Relaxed structures: Sc3Zn8Al

In Sc3Zn8Al, one Al atom in 4 was replaced by Si or Sn. All runs used one cell of 48 atoms, in which the atoms and the lattice relaxed.

Sc3Zn8Al (R3m), relaxed in r2SCAN:
{"group": "R3m", "cell": {"a": 5.169, "c": 25.158}, "sites": [["Al", "3a", 0, 0, 0.3711], ["Sc", "3a", 0, 0, 0.0003], ["Sc", "3a", 0, 0, 0.495], ["Sc", "3a", 0, 0, 0.8746], ["Zn", "3a", 0, 0, 0.1865], ["Zn", "3a", 0, 0, 0.6852], ["Zn", "9b", 0.1671, 0.3341, 0.7697], ["Zn", "9b", 0.1679, 0.3359, 0.2694]]}

Sc3Zn8Al (R3m), relaxed in PBEsol:
{"group": "R3m", "cell": {"a": 5.138, "c": 25.018}, "sites": [["Al", "3a", 0, 0, 0.3713], ["Sc", "3a", 0, 0, 0.0003], ["Sc", "3a", 0, 0, 0.495], ["Sc", "3a", 0, 0, 0.8747], ["Zn", "3a", 0, 0, 0.1865], ["Zn", "3a", 0, 0, 0.6852], ["Zn", "9b", 0.1671, 0.3342, 0.7698], ["Zn", "9b", 0.1679, 0.3358, 0.2692]]}

Sc3Zn8Al (R3m), relaxed in HSE06:
{"group": "R3m", "cell": {"a": 5.235, "c": 25.438}, "sites": [["Al", "3a", 0, 0, 0.3713], ["Sc", "3a", 0, 0, 0.0003], ["Sc", "3a", 0, 0, 0.4947], ["Sc", "3a", 0, 0, 0.8746], ["Zn", "3a", 0, 0, 0.1865], ["Zn", "3a", 0, 0, 0.6852], ["Zn", "9b", 0.167, 0.334, 0.7698], ["Zn", "9b", 0.1681, 0.3363, 0.2693]]}

Si substituting for Al in Sc3Zn8Al (R3m), 1 in 4, relaxed in r2SCAN:
{"group": "R3m", "cell": {"a": 10.396, "c": 25.157}, "sites": [["Al", "9b", 0.1707, 0.3414, 0.9573], ["Sc", "3a", 0, 0, 0.1233], ["Sc", "3a", 0, 0, 0.5533], ["Sc", "3a", 0, 0, 0.9983], ["Sc", "9b", 0.0018, 0.5009, 0.5002], ["Sc", "9b", 0.0143, 0.5071, 0.1272], ["Sc", "9b", 0.1695, 0.339, 0.3315], ["Si", "3a", 0, 0, 0.6582], ["Zn", "3a", 0, 0, 0.313], ["Zn", "3a", 0, 0, 0.8132], ["Zn", "9b", 0.0155, 0.5078, 0.3116], ["Zn", "9b", 0.0812, 0.1624, 0.2281], ["Zn", "9b", 0.0868, 0.1737, 0.7348], ["Zn", "9b", 0.1645, 0.0822, 0.8955], ["Zn", "9b", 0.1663, 0.0832, 0.3941], ["Zn", "9b", 0.1684, 0.3367, 0.1461], ["Zn", "18c", 0.0003, 0.2499, 0.0611], ["Zn", "18c", 0.0643, 0.3949, 0.2292]]}

Si substituting for Al in Sc3Zn8Al (R3m), 1 in 4, relaxed in PBEsol:
{"group": "R3m", "cell": {"a": 10.33, "c": 24.96}, "sites": [["Al", "9b", 0.1698, 0.3395, 0.9577], ["Sc", "3a", 0, 0, 0.1238], ["Sc", "3a", 0, 0, 0.5462], ["Sc", "3a", 0, 0, 0.9987], ["Sc", "9b", 0.0026, 0.5013, 0.5001], ["Sc", "9b", 0.0143, 0.5071, 0.1269], ["Sc", "9b", 0.1694, 0.3388, 0.3318], ["Si", "3a", 0, 0, 0.6541], ["Zn", "3a", 0, 0, 0.3134], ["Zn", "3a", 0, 0, 0.813], ["Zn", "9b", 0.0126, 0.5063, 0.3123], ["Zn", "9b", 0.0814, 0.1629, 0.2282], ["Zn", "9b", 0.0861, 0.1723, 0.734], ["Zn", "9b", 0.1645, 0.0822, 0.8957], ["Zn", "9b", 0.166, 0.083, 0.3949], ["Zn", "9b", 0.1687, 0.3374, 0.1462], ["Zn", "18c", 0.0003, 0.2501, 0.0618], ["Zn", "18c", 0.0658, 0.3967, 0.2295]]}

Si substituting for Al in Sc3Zn8Al (R3m), 1 in 4, relaxed in HSE06:
{"group": "R3m", "cell": {"a": 10.537, "c": 25.406}, "sites": [["Al", "9b", 0.1717, 0.3435, 0.4567], ["Sc", "3a", 0, 0, 0.0554], ["Sc", "3a", 0, 0, 0.4983], ["Sc", "3a", 0, 0, 0.6228], ["Sc", "9b", 0.0015, 0.5008, 0.0005], ["Sc", "9b", 0.0129, 0.5065, 0.6275], ["Sc", "9b", 0.1694, 0.3389, 0.8317], ["Si", "3a", 0, 0, 0.159], ["Zn", "3a", 0, 0, 0.3133], ["Zn", "3a", 0, 0, 0.813], ["Zn", "9b", 0.0215, 0.5107, 0.8113], ["Zn", "9b", 0.081, 0.162, 0.7279], ["Zn", "9b", 0.087, 0.174, 0.2353], ["Zn", "9b", 0.1647, 0.0823, 0.3956], ["Zn", "9b", 0.1663, 0.0831, 0.8943], ["Zn", "9b", 0.1676, 0.3352, 0.646], ["Zn", "18c", 0.0638, 0.3944, 0.7289], ["Zn", "18c", 0.0839, 0.4172, 0.2274]]}

Sn substituting for Al in Sc3Zn8Al (R3m), 1 in 4, relaxed in r2SCAN:
{"group": "R3m", "cell": {"a": 10.382, "c": 25.227}, "sites": [["Al", "9b", 0.0009, 0.5005, 0.6282], ["Sc", "3a", 0, 0, 0.1256], ["Sc", "3a", 0, 0, 0.5053], ["Sc", "3a", 0, 0, 0.9998], ["Sc", "9b", 0.0005, 0.5002, 0.1256], ["Sc", "9b", 0.0027, 0.5013, 0.9998], ["Sc", "9b", 0.1668, 0.3336, 0.8379], ["Sn", "3a", 0, 0, 0.6286], ["Zn", "3a", 0, 0, 0.3149], ["Zn", "3a", 0, 0, 0.8135], ["Zn", "9b", 0.0831, 0.1662, 0.2302], ["Zn", "9b", 0.0858, 0.1716, 0.7327], ["Zn", "9b", 0.1649, 0.0824, 0.3975], ["Zn", "9b", 0.1656, 0.0828, 0.8966], ["Zn", "9b", 0.1669, 0.3338, 0.1468], ["Zn", "9b", 0.17, 0.3401, 0.6484], ["Zn", "18c", 0.0778, 0.4111, 0.2296], ["Zn", "18c", 0.0837, 0.4165, 0.7307]]}

Sn substituting for Al in Sc3Zn8Al (R3m), 1 in 4, relaxed in PBEsol:
{"group": "R3m", "cell": {"a": 10.318, "c": 25.083}, "sites": [["Al", "9b", 0.0006, 0.5003, 0.1282], ["Sc", "3a", 0, 0, 0.0048], ["Sc", "3a", 0, 0, 0.4998], ["Sc", "3a", 0, 0, 0.6255], ["Sc", "9b", 0.0003, 0.5001, 0.6254], ["Sc", "9b", 0.0025, 0.5013, 0.4998], ["Sc", "9b", 0.1668, 0.3337, 0.3379], ["Sn", "3a", 0, 0, 0.1282], ["Zn", "3a", 0, 0, 0.3135], ["Zn", "3a", 0, 0, 0.8149], ["Zn", "9b", 0.0832, 0.1664, 0.7301], ["Zn", "9b", 0.0856, 0.1712, 0.2328], ["Zn", "9b", 0.165, 0.0825, 0.8977], ["Zn", "9b", 0.1656, 0.0828, 0.3965], ["Zn", "9b", 0.1668, 0.3337, 0.6468], ["Zn", "9b", 0.1699, 0.3397, 0.1484], ["Zn", "18c", 0.0783, 0.4116, 0.7294], ["Zn", "18c", 0.0837, 0.4165, 0.231]]}

Sn substituting for Al in Sc3Zn8Al (R3m), 1 in 4, relaxed in HSE06:
{"group": "R3m", "cell": {"a": 10.519, "c": 25.488}, "sites": [["Al", "9b", 0.0009, 0.5004, 0.1278], ["Sc", "3a", 0, 0, 0.0053], ["Sc", "3a", 0, 0, 0.4998], ["Sc", "3a", 0, 0, 0.6257], ["Sc", "9b", 0.0001, 0.5, 0.6257], ["Sc", "9b", 0.003, 0.5015, 0.4999], ["Sc", "9b", 0.1668, 0.3335, 0.3381], ["Sn", "3a", 0, 0, 0.128], ["Zn", "3a", 0, 0, 0.3134], ["Zn", "3a", 0, 0, 0.8149], ["Zn", "9b", 0.0831, 0.1662, 0.7301], ["Zn", "9b", 0.0858, 0.1716, 0.2326], ["Zn", "9b", 0.1647, 0.0823, 0.8977], ["Zn", "9b", 0.1657, 0.0828, 0.3964], ["Zn", "9b", 0.1669, 0.3338, 0.6469], ["Zn", "9b", 0.1697, 0.3393, 0.1483], ["Zn", "18c", 0.0001, 0.2555, 0.0629], ["Zn", "18c", 0.0839, 0.4164, 0.2309]]}
